Relaxed structures: FePtGa2

Films of FePtGa2 with (110) faces were cut to different thicknesses. Each has the bulk's composition, and bare surfaces. The in-plane lattice was held at the bulk's, and all atoms relaxed.

The (110) surface of FePtGa2 (P4/mmm), 4.2 Å film, relaxed in PBEsol (GPAW) (doubtful):
8
Lattice="5.8935 0 0 0 4.2232 0 0 0 15.1045" pbc="T T F"
Ga 1.492 0 6.263
Ga 4.402 0 6.263
Pt 2.947 2.112 6.529
Fe 0 2.112 6.907
Fe 0 0 8.198
Pt 2.947 0 8.575
Ga 1.492 2.112 8.841
Ga 4.402 2.112 8.841

The (110) surface of FePtGa2 (P4/mmm), 6.3 Å film, relaxed in PBEsol (GPAW) (doubtful):
12
Lattice="5.8935 0 0 0 4.2232 0 0 0 17.209" pbc="T T F"
Ga 1.386 0 6.357
Ga 4.508 0 6.357
Fe 0 2.112 6.625
Pt 2.947 2.112 6.551
Fe 0 0 8.605
Pt 2.947 0 8.605
Ga 1.374 2.112 8.605
Ga 4.519 2.112 8.605
Fe 0 2.112 10.584
Pt 2.947 2.112 10.658
Ga 1.386 0 10.852
Ga 4.508 0 10.852

The (110) surface of FePtGa2 (P4/mmm), 8.4 Å film, relaxed in PBEsol (GPAW) (doubtful):
16
Lattice="5.8935 0 0 0 4.2232 0 0 0 19.3135" pbc="T T F"
Ga 1.38 0 6.344
Ga 4.514 0 6.344
Fe 0 2.112 6.583
Pt 2.947 2.112 6.559
Fe 0 0 8.648
Pt 2.947 0 8.65
Ga 1.342 2.112 8.583
Ga 4.552 2.112 8.583
Ga 1.342 0 10.731
Ga 4.552 0 10.731
Fe 0 2.112 10.666
Pt 2.947 2.112 10.664
Fe 0 0 12.73
Pt 2.947 0 12.755
Ga 1.38 2.112 12.97
Ga 4.514 2.112 12.97

The (110) surface of FePtGa2 (P4/mmm), 10.5 Å film, relaxed in PBEsol (GPAW) (doubtful):
20
Lattice="5.8935 0 0 0 4.2232 0 0 0 21.418" pbc="T T F"
Ga 1.38 0 6.337
Ga 4.513 0 6.337
Fe 0 2.112 6.583
Pt 2.947 2.112 6.566
Fe 0 0 8.623
Ga 1.339 2.112 8.585
Ga 4.554 2.112 8.585
Pt 2.947 0 8.673
Ga 1.311 0 10.709
Ga 4.583 0 10.709
Fe 0 2.112 10.709
Pt 2.947 2.112 10.709
Pt 2.947 0 12.745
Fe 0 0 12.795
Ga 1.339 2.112 12.833
Ga 4.554 2.112 12.833
Fe 0 2.112 14.835
Pt 2.947 2.112 14.852
Ga 1.38 0 15.081
Ga 4.513 0 15.081
